Relaxed structures: CoNi2B3

Hydrostatic pressure was applied to CoNi2B3. The atoms and the lattice relaxed at each pressure.

CoNi2B3 (C2/m), relaxed in LDA (CP2K):
{"group": "C2/m", "cell": {"a": 7.163, "b": 2.858, "c": 8.832, "beta": 90.14}, "sites": [["B", "4i", 0.068, 0.5, 0.4173], ["B", "4i", 0.0687, 0.5, 0.7515], ["B", "4i", 0.0731, 0.5, 0.0812], ["Co", "4i", 0.1403, 0, 0.9153], ["Ni", "4i", 0.147, 0, 0.2497], ["Ni", "4i", 0.1478, 0, 0.584]]}

CoNi2B3 (C2/m), at 1.5 GPa, relaxed in r2SCAN (VASP):
{"group": "C2/m", "cell": {"a": 7.231, "b": 2.896, "c": 8.897, "beta": 90.13}, "sites": [["B", "4i", 0.0681, 0.5, 0.4172], ["B", "4i", 0.0683, 0.5, 0.7517], ["B", "4i", 0.0734, 0.5, 0.081], ["Co", "4i", 0.1402, 0, 0.9154], ["Ni", "4i", 0.1469, 0, 0.2492], ["Ni", "4i", 0.1474, 0, 0.5839]]}

CoNi2B3 (C2/m), at 1.5 GPa, relaxed in PBEsol (VASP):
{"group": "C2/m", "cell": {"a": 7.233, "b": 2.872, "c": 8.912, "beta": 90.15}, "sites": [["B", "4i", 0.0683, 0.5, 0.4172], ["B", "4i", 0.0686, 0.5, 0.7518], ["B", "4i", 0.0736, 0.5, 0.0809], ["Co", "4i", 0.1401, 0, 0.9153], ["Ni", "4i", 0.1469, 0, 0.2492], ["Ni", "4i", 0.1476, 0, 0.5841]]}

CoNi2B3 (C2/m), at 1.5 GPa, relaxed in LDA (CP2K):
{"group": "C2/m", "cell": {"a": 7.155, "b": 2.852, "c": 8.818, "beta": 90.14}, "sites": [["B", "4i", 0.0681, 0.5, 0.4173], ["B", "4i", 0.0687, 0.5, 0.7515], ["B", "4i", 0.0732, 0.5, 0.0812], ["Co", "4i", 0.1404, 0, 0.9153], ["Ni", "4i", 0.147, 0, 0.2497], ["Ni", "4i", 0.1478, 0, 0.584]]}

CoNi2B3 (C2/m), at 3 GPa, relaxed in r2SCAN (VASP):
{"group": "C2/m", "cell": {"a": 7.222, "b": 2.89, "c": 8.883, "beta": 90.13}, "sites": [["B", "4i", 0.0682, 0.5, 0.4172], ["B", "4i", 0.0684, 0.5, 0.7517], ["B", "4i", 0.0735, 0.5, 0.081], ["Co", "4i", 0.1403, 0, 0.9154], ["Ni", "4i", 0.147, 0, 0.2492], ["Ni", "4i", 0.1474, 0, 0.5839]]}

CoNi2B3 (C2/m), at 3 GPa, relaxed in PBEsol (VASP):
{"group": "C2/m", "cell": {"a": 7.224, "b": 2.866, "c": 8.898, "beta": 90.15}, "sites": [["B", "4i", 0.0684, 0.5, 0.4172], ["B", "4i", 0.0687, 0.5, 0.7518], ["B", "4i", 0.0737, 0.5, 0.081], ["Co", "4i", 0.1402, 0, 0.9153], ["Ni", "4i", 0.1469, 0, 0.2492], ["Ni", "4i", 0.1476, 0, 0.5841]]}

CoNi2B3 (C2/m), at 3 GPa, relaxed in LDA (CP2K):
{"group": "C2/m", "cell": {"a": 7.147, "b": 2.847, "c": 8.804, "beta": 90.14}, "sites": [["B", "4i", 0.0682, 0.5, 0.4173], ["B", "4i", 0.0688, 0.5, 0.7515], ["B", "4i", 0.0733, 0.5, 0.0812], ["Co", "4i", 0.1404, 0, 0.9153], ["Ni", "4i", 0.147, 0, 0.2497], ["Ni", "4i", 0.1479, 0, 0.584]]}

CoNi2B3 (C2/m), at 6 GPa, relaxed in r2SCAN (VASP):
{"group": "C2/m", "cell": {"a": 7.205, "b": 2.878, "c": 8.854, "beta": 90.13}, "sites": [["B", "4i", 0.0684, 0.5, 0.4172], ["B", "4i", 0.0686, 0.5, 0.7516], ["B", "4i", 0.0736, 0.5, 0.0811], ["Co", "4i", 0.1405, 0, 0.9154], ["Ni", "4i", 0.147, 0, 0.2493], ["Ni", "4i", 0.1475, 0, 0.5839]]}

CoNi2B3 (C2/m), at 6 GPa, relaxed in PBEsol (VASP):
{"group": "C2/m", "cell": {"a": 7.206, "b": 2.854, "c": 8.87, "beta": 90.15}, "sites": [["B", "4i", 0.0685, 0.5, 0.4172], ["B", "4i", 0.0688, 0.5, 0.7518], ["B", "4i", 0.0738, 0.5, 0.081], ["Co", "4i", 0.1403, 0, 0.9153], ["Ni", "4i", 0.147, 0, 0.2493], ["Ni", "4i", 0.1477, 0, 0.5841]]}

CoNi2B3 (C2/m), at 6 GPa, relaxed in LDA (CP2K):
{"group": "C2/m", "cell": {"a": 7.131, "b": 2.837, "c": 8.778, "beta": 90.14}, "sites": [["B", "4i", 0.0683, 0.5, 0.4173], ["B", "4i", 0.0689, 0.5, 0.7515], ["B", "4i", 0.0734, 0.5, 0.0812], ["Co", "4i", 0.1406, 0, 0.9153], ["Ni", "4i", 0.1471, 0, 0.2497], ["Ni", "4i", 0.1479, 0, 0.584]]}
